Relaxed structures: NaTlO2

In NaTlO2, every Na atom was replaced by K, Cu, Rb or Au. Each began in the structure of NaTlO2, and the atoms and the lattice relaxed within its symmetry.

CuTlO2 (R-3m), unstable to distortion according to a learned potential, relaxed in PBEsol (Quantum ESPRESSO):
{"group": "R-3m", "cell": {"a": 3.247, "c": 15.859}, "sites": [["Cu", "3b", 0, 0, 0.5], ["O", "6c", 0, 0, 0.2345], ["Tl", "3a", 0, 0, 0]]}

AuTlO2 (R-3m), unstable to distortion according to a learned potential, relaxed in PBEsol (Quantum ESPRESSO):
{"group": "R-3m", "cell": {"a": 3.354, "c": 17.439}, "sites": [["Au", "3b", 0, 0, 0.5], ["O", "6c", 0, 0, 0.2605], ["Tl", "3a", 0, 0, 0]]}

CuTlO2 (R-3m), held on the lattice of NaTlO2, relaxed in PBEsol (Quantum ESPRESSO):
{"group": "R-3m", "cell": {"a": 3.367, "c": 16.486}, "sites": [["Cu", "3b", 0, 0, 0.5], ["O", "6c", 0, 0, 0.2297], ["Tl", "3a", 0, 0, 0]]}
